Relaxed structures: Sc3ZnC

In Sc3ZnC, every C atom was replaced by N or S. Each began in the structure of Sc3ZnC, and the atoms and the lattice relaxed within its symmetry.

Sc3ZnC (Pm-3m), relaxed in LDA (VASP):
{"group": "Pm-3m", "cell": {"a": 4.414}, "sites": [["C", "1b", 0.5, 0.5, 0.5], ["Sc", "3c", 0, 0.5, 0.5], ["Zn", "1a", 0, 0, 0]]}

Sc3ZnN (Pm-3m), unstable to distortion according to a learned potential, relaxed in LDA (VASP):
{"group": "Pm-3m", "cell": {"a": 4.312}, "sites": [["N", "1b", 0.5, 0.5, 0.5], ["Sc", "3c", 0, 0.5, 0.5], ["Zn", "1a", 0, 0, 0]]}

Sc3ZnN (Pm-3m), unstable to distortion according to a learned potential, relaxed in HSE06 (our DFT code):
{"group": "Pm-3m", "cell": {"a": 4.392}, "sites": [["N", "1b", 0.5, 0.5, 0.5], ["Sc", "3c", 0, 0.5, 0.5], ["Zn", "1a", 0, 0, 0]]}

Sc3ZnS (Pm-3m), unstable to distortion according to a learned potential, relaxed in PBEsol (our DFT code):
{"group": "Pm-3m", "cell": {"a": 4.731}, "sites": [["S", "1b", 0.5, 0.5, 0.5], ["Sc", "3c", 0, 0.5, 0.5], ["Zn", "1a", 0, 0, 0]]}

Sc3ZnS (Pm-3m), unstable to distortion according to a learned potential, relaxed in LDA (VASP):
{"group": "Pm-3m", "cell": {"a": 4.689}, "sites": [["S", "1b", 0.5, 0.5, 0.5], ["Sc", "3c", 0, 0.5, 0.5], ["Zn", "1a", 0, 0, 0]]}

Sc3ZnS (Pm-3m), unstable to distortion according to a learned potential, relaxed in HSE06 (our DFT code):
{"group": "Pm-3m", "cell": {"a": 4.77}, "sites": [["S", "1b", 0.5, 0.5, 0.5], ["Sc", "3c", 0, 0.5, 0.5], ["Zn", "1a", 0, 0, 0]]}
